Relaxed structures: CoNi3Si8

In CoNi3Si8, every Ni atom was replaced by Ru or Pt. Each began in the structure of CoNi3Si8, and the atoms and the lattice relaxed within its symmetry.

CoPt3Si8 (Cmmm), held on the lattice of CoNi3Si8, relaxed in PBE (VASP):
{"group": "Cmmm", "cell": {"a": 7.647, "b": 10.792, "c": 3.83}, "sites": [["Co", "2d", 0, 0, 0.5], ["Pt", "2c", 0, 0.5, 0.5], ["Pt", "4e", 0.25, 0.25, 0], ["Si", "4i", 0, 0.1136, 0], ["Si", "4i", 0, 0.3743, 0], ["Si", "8q", 0.2342, 0.1192, 0.5]]}
